Computed properties of Sc2TaNbAuAg (Cm)

Sc2TaNbAuAg was derived from Sc2Nb2AuAg (Cm; itself made from Zr2Au by substitution) by making a 1 + 1 superlattice of Nb and Ta (001) planes ({101} on the underlying tetragonal axes).

The geometry is from PBE (420 eV cutoff) under symmetry constraints. Single-point runs followed with r2SCAN. Values from the machine-learned potential SevenNet-0 follow a separate relaxation.

Computing times, on virtual CPUs of a shared Intel Xeon (Granite Rapids) server
Method | k-points | One run
PBE | 11×6×11 | 5.3 min on 1 CPU
r2SCAN | 11×6×11 | 5.1 min on 1 CPU
SevenNet-0 | n/a | under 1 s on 1 CPU
One run is the wall time to compute the 6-atom cell from scratch, at fixed geometry with those k-points, plus any analysis of its bands, orbitals and charges, which differs between methods.

The density of states is a broadened average over interpolated bands, and can be 20% or more from the value at the Fermi level itself.

The crystal is monoclinic (Cm). Its primitive cell in JSON:
{"lattice_angstrom": [[-0.6882, 2.9659, 0.0], [1.3696, 0.3178, 5.9062], [6.6213, -0.0264, 0.032]], "species": ["Sc", "Sc", "Ta", "Nb", "Ag", "Au"], "fractional": [[0.3341, 0.3343, 0.6683], [0.3335, 0.8321, 0.667], [0.6645, 0.1691, 0.329], [0.6624, 0.6681, 0.3248], [0.0025, 0.9997, 0.0049], [0.003, 0.4967, 0.006]]}

At 0 K, SevenNet-0 finds no imaginary vibration in a supercell of 12 atoms.

Property | Method and value
Formation energy (eV/atom) | PBE gives −0.098, SevenNet-0 gives −0.217
Volume per atom (Å³) | PBE gives 19.29, SevenNet-0 gives 19.59
Bulk modulus (GPa) | SevenNet-0 gives 111
Density of states within 0.4 eV of E_F (states/eV per atom) | PBE gives 0.75, r2SCAN gives 0.68

It has no band gap in PBE, and the states at the Fermi level are mainly Sc d, Nb d and Ta d.